Relaxed structures: GeSi4C

Films of GeSi4C with (010) faces were cut to different thicknesses. Each has the bulk's composition, and bare surfaces. Indices refer to the conventional cell of the ordered crystal (Imm2). On the tetragonal axes of the simpler crystal in which Si and Ge aren't told apart, (010) is of the type {100}. The in-plane lattice was held at the bulk's, and all atoms relaxed.

GeSi4C (Imm2), relaxed in PBEsol (GPAW):
{"group": "Imm2", "cell": {"a": 3.588, "b": 3.654, "c": 15.563}, "sites": [["C", "2a", 0, 0, 0.4948], ["Ge", "2b", 0, 0.5, 0.5649], ["Si", "2a", 0, 0, 0.1618], ["Si", "2a", 0, 0, 0.8433], ["Si", "2b", 0, 0.5, 0.2513], ["Si", "2b", 0, 0.5, 0.9339]]}

The (010) surface of GeSi4C (Imm2), 3.7 Å film, relaxed in PBEsol (GPAW):
12
Lattice="3.5878 0 0 0 15.5625 0 0 0 14.8275" pbc="T T F"
Si 0 3.235 6.045
Si 1.794 11.141 6.155
Si 1.794 4.511 7.206
Ge 0 9.522 7.224
Si 1.794 6.832 7.372
C 0 7.556 7.361
Si 0 14.614 7.456
C 1.794 15.337 7.466
Ge 1.794 1.741 7.603
Si 0 12.292 7.621
Si 0 3.359 8.672
Si 1.794 11.017 8.782

The (010) surface of GeSi4C (Imm2), 5.5 Å film, relaxed in PBEsol (GPAW):
18
Lattice="3.5878 0 0 0 15.5625 0 0 0 16.6549" pbc="T T F"
Si 1.794 5.524 6.04
C 1.794 15.515 6.598
Ge 0 8.386 6.734
Si 0 14.969 6.701
Si 0 4.297 6.816
Si 1.794 9.949 7.109
Ge 1.794 0.964 8.327
Si 0 2.57 8.327
Si 1.794 6.257 8.327
C 0 7.231 8.327
Si 1.794 11.911 8.327
Si 0 13.3 8.327
Si 1.794 9.949 9.546
Si 0 4.297 9.839
Ge 0 8.386 9.921
Si 0 14.969 9.954
C 1.794 15.515 10.057
Si 1.794 5.524 10.615

The (010) surface of GeSi4C (Imm2), 7.3 Å film, relaxed in PBEsol (GPAW):
24
Lattice="3.5878 0 0 0 15.5625 0 0 0 18.4824" pbc="T T F"
Si 1.794 9.949 6.091
Si 1.794 5.913 6.494
Si 0 14.536 6.569
C 1.794 15.206 6.625
Si 0 4.635 7.135
Ge 0 8.849 7.238
Ge 1.794 1.061 7.987
Si 0 12.765 8.031
Si 1.794 11.276 8.09
Si 0 2.597 8.2
Si 1.794 6.693 8.747
C 0 7.676 8.827
Si 0 14.474 9.735
C 1.794 15.457 9.655
Si 1.794 10.378 10.283
Si 0 3.495 10.393
Si 1.794 4.984 10.452
Ge 0 8.842 10.495
Ge 1.794 1.068 11.245
Si 1.794 12.417 11.348
Si 1.794 6.755 11.914
C 0 7.425 11.857
Si 0 13.694 11.988
Si 0 2.168 12.391
